Computed properties of Mo2Se3Te (Pm)

The starting structure is a calculated one from the Open Quantum Materials Database.

Method
We optimised the atoms and lattice with plane-wave r2SCAN+D3(BJ) in our DFT code, keeping the symmetry. We then ran LDA (VASP) on the result. For comparison we relaxed it with rVV10 (our DFT code).

Computing times, on virtual CPUs of a shared AMD EPYC server
Method | k-points | One run
r2SCAN+D3(BJ) (our DFT code) | 6×12×6 | 2.5 min on 1 CPU
r2SCAN+D3(BJ) (VASP) | 6×12×6 | not given
rVV10 (our DFT code) | 6×12×6 | 85 s on 1 CPU
LDA (VASP) | 6×12×6 | not given
r2SCAN+rVV10 (our DFT code) | 6×12×6 | 1.9 min on 1 CPU
rMS-RPBEl (VASP) | 6×12×6 | not given
HSE06+D3(BJ) (our DFT code) | 6×11×6 | 92 s on 8 CPUs
One run is the wall time to compute the 6-atom cell from scratch, at fixed geometry with those k-points, plus any analysis of its bands, orbitals and charges, which differs between methods.

The density of states is a broadened average over interpolated bands, and can be 20% or more from the value at the Fermi level itself.

Structure
data_Mo2Se3Te
_symmetry_space_group_name_H-M 'Pm'
_symmetry_Int_Tables_number 6
_cell_length_a 6.095
_cell_length_b 3.318
_cell_length_c 6.623
_cell_angle_alpha 90
_cell_angle_beta 90.24
_cell_angle_gamma 90
loop_
_atom_site_label
_atom_site_fract_x
_atom_site_fract_y
_atom_site_fract_z
Se1 0.731 0 0.2916
Se2 0.8964 0.5 0.7374
Se3 0.2405 0.5 0.2113
Mo1 0.9997 0 0.0015
Mo2 0.6311 0.5 0.0265
Te1 0.3823 0 0.7672

Properties
Property | Method and value
Formation energy (eV/atom) | r2SCAN+D3(BJ) gives −0.563, rVV10 gives −0.429
Volume per atom (Å³) | r2SCAN+D3(BJ) gives 22.33, rVV10 gives 23.10
Bulk modulus (GPa) | rVV10 gives 45
Density of states at E_F (states/eV per atom) | r2SCAN+D3(BJ) gives 0.17, rVV10 gives 0.27, LDA gives 0.27
Shear modulus (GPa) | rVV10 gives 24
Highest phonon at Γ (cm⁻¹) | rVV10 gives 314

It has no band gap in r2SCAN+D3(BJ), and the states at the Fermi level are mainly Mo d and Se p.

Stability
At 0 K, rVV10 finds no imaginary vibration at the zone centre.